Relaxed structures: Bi2Se3

Sheets with different numbers of (0001) layers were taken from layered Bi2Se3, stacked as in the bulk. Each sheet stands free in vacuum, and its atoms and in-plane lattice relaxed.

Bi2Se3 (R-3m), relaxed in PBEsol+D3 (GPAW):
{"group": "R-3m", "cell": {"a": 4.115, "c": 27.693}, "sites": [["Bi", "6c", 0, 0, 0.402], ["Se", "3a", 0, 0, 0], ["Se", "6c", 0, 0, 0.2082]]}

A sheet of Bi2Se3 (R-3m), 1 layer, relaxed in PBEsol+D3 (GPAW):
5
Lattice="4.0841 0 0 -2.042 3.5369 0 0 0 19.9865" pbc="T T F"
Se 2.042 1.179 6.5
Bi 0 2.358 8.073
Se 0 0 9.993
Bi 2.042 1.179 11.914
Se 0 2.358 13.487

A sheet of Bi2Se3 (R-3m), 2 layers, relaxed in PBEsol+D3 (GPAW):
10
Lattice="4.0979 0 0 -2.049 3.5489 0 0 0 29.4456" pbc="T T F"
Se 2.049 1.183 6.6
Bi 0 2.366 8.162
Se 0 0 10.08
Bi 2.049 1.183 11.986
Se 0 2.366 13.563
Se 0 0 15.882
Bi 2.049 1.183 17.46
Se 0 2.366 19.365
Bi 0 0 21.284
Se 2.049 1.183 22.845
